Crystal record: Li2SnGeBr6 (R3)

This crystal was modelled from Ag2SnGeBr6 (R3) by replacing Ag by Li.

Method
Our DFT code relaxed the cell in PBEsol, with our DFT code's soft PAW datasets, plane waves to 420 eV, Gaussian smearing of 0.02 eV. That geometry also served for the hybrid HSE06 (VASP). A copy was also relaxed with the machine-learned potential MACE-MPA-0+D3(BJ).

Computing times, on virtual CPUs of a shared AMD EPYC server
Method | k-points | One run
PBEsol (our DFT code) | 4×4×4 | 22 s on 1 CPU
SCAN+rVV10 (VASP) | 4×4×4 | not given
r2SCAN (our DFT code) | 4×4×4 | 24 s on 1 CPU
HSE06 (VASP) | 2×2×2 | not given
Hartree-Fock (our DFT code) | 2×2×2 | 63 s on 1 CPU
MACE-MPA-0+D3(BJ) | n/a | under 1 s on 1 CPU
One run is the wall time to compute the 10-atom cell from scratch, at fixed geometry with those k-points, plus any analysis of its bands, orbitals and charges, which differs between methods.

The formation energy's elemental references include the Br2 molecule. A review of the runs doubts the mean static permittivity, band gap and volume per atom from r2SCAN (our DFT code), as this method may have relaxed the cell to another structure than the given one.

Structure
data_Li2SnGeBr6
_symmetry_space_group_name_H-M 'R3'
_symmetry_Int_Tables_number 146
_cell_length_a 7.048
_cell_length_b 7.048
_cell_length_c 19.051
_cell_angle_alpha 90
_cell_angle_beta 90
_cell_angle_gamma 120
loop_
_atom_site_label
_atom_site_fract_x
_atom_site_fract_y
_atom_site_fract_z
Ge1 0 0 0.6811
Br1 0.0291 0.3235 0.094
Br2 0.0134 0.6159 0.2631
Li1 0 0 0.0054
Li2 0 0 0.4964
Sn1 0 0 0.1892

Properties
Property | PBEsol | HSE06 | MACE-MPA-0+D3(BJ)
Band gap (eV) | 2.40 | 3.19 | n/a
Formation energy (eV/atom) | −1.138 | n/a | −1.277
Volume per atom (Å³) | 27.32 | n/a | 27.50
Mean static permittivity | 21.6 | n/a | n/a
Bulk modulus (GPa) | 17 | n/a | 20

In PBEsol the gap is indirect; the valence edge is mainly Br p; the conduction edge is mainly Sn p and Ge p. Hartree-Fock typically makes a semiconductor's gap 5.9 eV too wide. Hartree-Fock in our DFT code disagrees on the band gap, giving 8.60 eV. r2SCAN in our DFT code disagrees on the mean static permittivity, giving 9.7.

Stability
At 0 K, PBEsol finds no imaginary vibration at the zone centre.